Relaxed structures: TiTaSi4

In TiTaSi4, every Ti atom was replaced by Zr, Nb or Hf. Each began in the structure of TiTaSi4, and the atoms and the lattice relaxed within its symmetry.

NbTaSi4 (F222), relaxed in PBEsol (VASP):
{"group": "F222", "cell": {"a": 4.765, "b": 8.389, "c": 8.645}, "sites": [["Nb", "4b", 0, 0, 0.5], ["Si", "8f", 0, 0.1533, 0], ["Si", "8i", 0.25, 0.0963, 0.25], ["Ta", "4d", 0.25, 0.25, 0.75]]}

HfTaSi4 (F222), relaxed in PBEsol (VASP):
{"group": "F222", "cell": {"a": 4.895, "b": 8.395, "c": 8.735}, "sites": [["Hf", "4b", 0, 0, 0.5], ["Si", "8f", 0, 0.1538, 0], ["Si", "8i", 0.25, 0.0936, 0.25], ["Ta", "4d", 0.25, 0.25, 0.75]]}

ZrTaSi4 (F222), held on the lattice of TiTaSi4, relaxed in PBEsol (VASP):
{"group": "F222", "cell": {"a": 4.771, "b": 8.242, "c": 8.579}, "sites": [["Si", "8f", 0, 0.1553, 0], ["Si", "8i", 0.25, 0.093, 0.25], ["Ta", "4d", 0.25, 0.25, 0.75], ["Zr", "4b", 0, 0, 0.5]]}
